Relaxed structures: BeZnTe2

Films of BeZnTe2 with (010) faces were cut to different thicknesses. Each has the bulk's composition, and bare surfaces. Indices refer to the conventional cell of the ordered crystal (Pna21). On the hexagonal axes of the simpler crystal in which Be and Zn aren't told apart, (010) is of the type {11-20}. The in-plane lattice was held at the bulk's, and all atoms relaxed.

The (010) surface of BeZnTe2 (Pna21), 4.1 Å film, relaxed in HSE06:
8
Lattice="6.8337 0 0 0 7.1614 0 0 0 15.2601" pbc="T T F"
Te 5.95 0.742 6.289
Te 2.309 3.051 6.561
Be 0.068 2.682 7.248
Zn 3.581 0.917 7.304
Be 3.484 4.48 8.012
Zn 0.165 6.244 7.956
Te 5.726 4.11 8.699
Te 2.533 6.419 8.971

The (010) surface of BeZnTe2 (Pna21), 4.1 Å film, relaxed in PBEsol:
8
Lattice="6.775 0 0 0 7.0983 0 0 0 15.2601" pbc="T T F"
Te 5.89 0.726 6.29
Te 2.296 3.015 6.546
Zn 3.551 0.906 7.314
Be 0.069 2.656 7.259
Zn 0.164 6.192 7.946
Be 3.456 4.443 8.001
Te 5.683 4.083 8.715
Te 2.502 6.372 8.97

The (010) surface of BeZnTe2 (Pna21), 4.1 Å film, relaxed in r2SCAN:
8
Lattice="6.8382 0 0 0 7.1627 0 0 0 15.2601" pbc="T T F"
Te 5.943 0.73 6.302
Te 2.319 3.043 6.557
Zn 3.582 0.918 7.305
Be 0.072 2.679 7.251
Be 3.491 4.484 8.009
Zn 0.163 6.244 7.955
Te 5.738 4.12 8.703
Te 2.524 6.432 8.958

The (010) surface of BeZnTe2 (Pna21), 8.2 Å film, relaxed in HSE06:
16
Lattice="6.8337 0 0 0 7.1614 0 0 0 19.3778" pbc="T T F"
Te 6.062 0.633 6.304
Te 2.381 3.169 6.534
Zn 3.625 0.973 7.062
Be 0.155 2.636 7.11
Zn 6.752 6.59 8.542
Be 3.305 4.094 8.577
Te 5.792 4.095 8.561
Te 2.576 6.456 8.782
Te 2.576 2.875 10.596
Be 3.305 0.513 10.801
Te 5.792 0.514 10.817
Zn 6.752 3.01 10.836
Zn 3.625 4.554 12.316
Be 0.155 6.217 12.268
Te 2.381 6.75 12.844
Te 6.062 4.213 13.074

The (010) surface of BeZnTe2 (Pna21), 8.2 Å film, relaxed in PBEsol:
16
Lattice="6.775 0 0 0 7.0983 0 0 0 19.3778" pbc="T T F"
Te 6.004 0.608 6.336
Te 2.371 3.139 6.539
Zn 3.599 0.971 7.112
Be 0.16 2.602 7.147
Be 3.276 4.055 8.585
Te 5.744 4.075 8.577
Zn 6.691 6.545 8.565
Te 2.54 6.398 8.789
Te 2.54 2.848 10.589
Be 3.276 0.506 10.793
Te 5.744 0.526 10.8
Zn 6.691 2.995 10.813
Be 0.16 6.151 12.231
Zn 3.599 4.521 12.266
Te 2.371 6.689 12.839
Te 6.004 4.158 13.042

The (010) surface of BeZnTe2 (Pna21), 8.2 Å film, relaxed in r2SCAN:
16
Lattice="6.8382 0 0 0 7.1627 0 0 0 19.3778" pbc="T T F"
Te 6.053 0.621 6.324
Te 2.393 3.158 6.521
Zn 3.628 0.976 7.079
Be 0.16 2.633 7.11
Be 3.308 4.097 8.573
Te 5.806 4.105 8.565
Zn 6.756 6.594 8.553
Te 2.566 6.465 8.773
Te 2.566 2.884 10.605
Be 3.308 0.516 10.805
Te 5.806 0.524 10.813
Zn 6.756 3.013 10.825
Zn 3.628 4.558 12.299
Be 0.16 6.215 12.268
Te 2.393 6.739 12.857
Te 6.053 4.203 13.054

The (010) surface of BeZnTe2 (Pna21), 12.4 Å film, relaxed in HSE06:
24
Lattice="6.8337 0 0 0 7.1614 0 0 0 23.4954" pbc="T T F"
Te 6.088 0.615 6.283
Te 2.405 3.16 6.537
Zn 3.655 0.964 7.043
Be 0.174 2.622 7.081
Te 5.81 4.095 8.514
Zn 6.781 6.582 8.531
Be 3.332 4.094 8.579
Te 2.601 6.447 8.764
Te 2.596 2.88 10.59
Be 3.356 0.547 10.731
Zn 6.775 2.969 10.736
Te 5.818 0.495 10.783
Te 2.401 6.666 12.712
Zn 3.359 4.193 12.76
Be 6.773 6.615 12.764
Te 6.013 4.282 12.906
Te 6.017 0.714 14.731
Be 6.748 3.067 14.917
Zn 3.364 0.58 14.964
Te 2.393 3.066 14.982
Be 3.591 4.539 16.415
Zn 0.238 6.198 16.453
Te 5.822 4.002 16.958
Te 2.672 6.546 17.212

The (010) surface of BeZnTe2 (Pna21), 12.4 Å film, relaxed in PBEsol:
24
Lattice="6.775 0 0 0 7.0983 0 0 0 23.4954" pbc="T T F"
Te 6.031 0.59 6.33
Te 2.395 3.13 6.57
Zn 3.632 0.962 7.113
Be 0.178 2.586 7.141
Be 3.304 4.057 8.611
Te 5.764 4.073 8.553
Zn 6.72 6.534 8.566
Te 2.566 6.39 8.79
Te 2.564 2.859 10.609
Be 3.325 0.544 10.742
Zn 6.716 2.948 10.742
Te 5.771 0.502 10.784
Te 2.384 6.597 12.712
Zn 3.328 4.15 12.754
Be 6.713 6.554 12.753
Te 5.951 4.239 12.886
Te 5.953 0.708 14.705
Zn 3.333 0.564 14.929
Te 2.376 3.025 14.942
Be 6.692 3.041 14.884
Be 3.566 4.513 16.354
Zn 0.244 6.136 16.382
Te 5.783 3.968 16.926
Te 2.644 6.508 17.165

The (010) surface of BeZnTe2 (Pna21), 12.4 Å film, relaxed in r2SCAN:
24
Lattice="6.8382 0 0 0 7.1627 0 0 0 23.4954" pbc="T T F"
Te 6.079 0.606 6.302
Te 2.417 3.149 6.529
Zn 3.659 0.967 7.061
Be 0.179 2.62 7.085
Te 5.825 4.105 8.524
Zn 6.784 6.585 8.539
Be 3.335 4.098 8.579
Te 2.59 6.457 8.755
Te 2.587 2.891 10.603
Be 3.358 0.551 10.733
Zn 6.781 2.972 10.733
Te 5.829 0.506 10.775
Te 2.41 6.657 12.721
Zn 3.362 4.191 12.762
Be 6.777 6.612 12.762
Te 6.006 4.272 12.893
Te 6.009 0.705 14.74
Be 6.754 3.064 14.917
Zn 3.365 0.578 14.956
Te 2.406 3.058 14.971
Be 3.598 4.543 16.411
Zn 0.239 6.195 16.435
Te 5.836 4.013 16.967
Te 2.66 6.557 17.194

The (010) surface of BeZnTe2 (Pna21), 16.5 Å film, relaxed in HSE06:
32
Lattice="6.8337 0 0 0 7.1614 0 0 0 27.613" pbc="T T F"
Te 6.102 0.62 6.271
Te 2.417 3.168 6.513
Zn 3.666 0.972 7.018
Be 0.188 2.629 7.063
Te 5.822 4.1 8.498
Zn 6.792 6.588 8.522
Be 3.343 4.099 8.557
Te 2.613 6.454 8.736
Te 2.609 2.887 10.569
Be 3.366 0.554 10.7
Zn 6.79 2.968 10.716
Te 5.828 0.497 10.778
Zn 3.376 4.199 12.746
Te 2.407 6.662 12.669
Be 6.787 6.61 12.762
Te 6.026 4.283 12.887
Te 6.026 0.703 14.726
Zn 3.376 0.619 14.867
Be 6.787 3.029 14.851
Te 2.407 3.082 14.944
Te 5.828 4.078 16.835
Be 3.366 4.135 16.913
Zn 6.79 6.549 16.897
Te 2.609 6.468 17.044
Te 2.613 2.873 18.877
Be 3.343 0.519 19.056
Te 5.822 0.519 19.115
Zn 6.792 3.007 19.091
Zn 3.666 4.553 20.595
Be 0.188 6.21 20.55
Te 2.417 6.749 21.1
Te 6.102 4.201 21.342

The (010) surface of BeZnTe2 (Pna21), 16.5 Å film, relaxed in PBEsol:
32
Lattice="6.775 0 0 0 7.0983 0 0 0 27.613" pbc="T T F"
Te 6.045 0.596 6.342
Te 2.407 3.14 6.564
Zn 3.642 0.972 7.109
Be 0.193 2.594 7.144
Be 3.316 4.062 8.607
Te 5.776 4.078 8.559
Zn 6.731 6.54 8.581
Te 2.578 6.397 8.782
Te 2.577 2.867 10.606
Be 3.336 0.552 10.732
Zn 6.731 2.946 10.742
Te 5.782 0.503 10.802
Te 2.392 6.595 12.69
Zn 3.347 4.158 12.754
Be 6.729 6.547 12.774
Te 5.966 4.239 12.888
Te 5.966 0.69 14.725
Be 6.729 2.998 14.839
Zn 3.347 0.609 14.859
Te 2.392 3.046 14.923
Te 5.782 4.052 16.811
Be 3.336 4.101 16.881
Zn 6.731 6.495 16.871
Te 2.577 6.416 17.007
Te 2.578 2.848 18.831
Be 3.316 0.513 19.006
Zn 6.731 2.991 19.032
Te 5.776 0.529 19.054
Zn 3.642 4.521 20.504
Be 0.193 6.143 20.469
Te 2.407 6.689 21.049
Te 6.045 4.145 21.271

The (010) surface of BeZnTe2 (Pna21), 16.5 Å film, relaxed in r2SCAN:
32
Lattice="6.8382 0 0 0 7.1627 0 0 0 27.613" pbc="T T F"
Te 6.093 0.611 6.293
Te 2.429 3.158 6.506
Zn 3.669 0.976 7.039
Be 0.193 2.627 7.069
Te 5.837 4.11 8.51
Zn 6.795 6.591 8.533
Be 3.346 4.103 8.558
Te 2.602 6.463 8.73
Te 2.601 2.897 10.583
Be 3.368 0.558 10.706
Zn 6.796 2.971 10.714
Te 5.84 0.508 10.773
Zn 3.379 4.198 12.747
Te 2.418 6.653 12.682
Be 6.792 6.606 12.764
Te 6.019 4.273 12.875
Te 6.019 0.692 14.738
Be 6.792 3.025 14.849
Zn 3.379 0.616 14.866
Te 2.418 3.072 14.931
Te 5.84 4.089 16.84
Be 3.368 4.139 16.907
Zn 6.796 6.552 16.899
Te 2.601 6.479 17.03
Te 2.602 2.882 18.883
Be 3.346 0.522 19.055
Te 5.837 0.528 19.103
Zn 6.795 3.01 19.08
Be 0.193 6.209 20.544
Zn 3.669 4.557 20.574
Te 2.429 6.739 21.107
Te 6.093 4.192 21.32
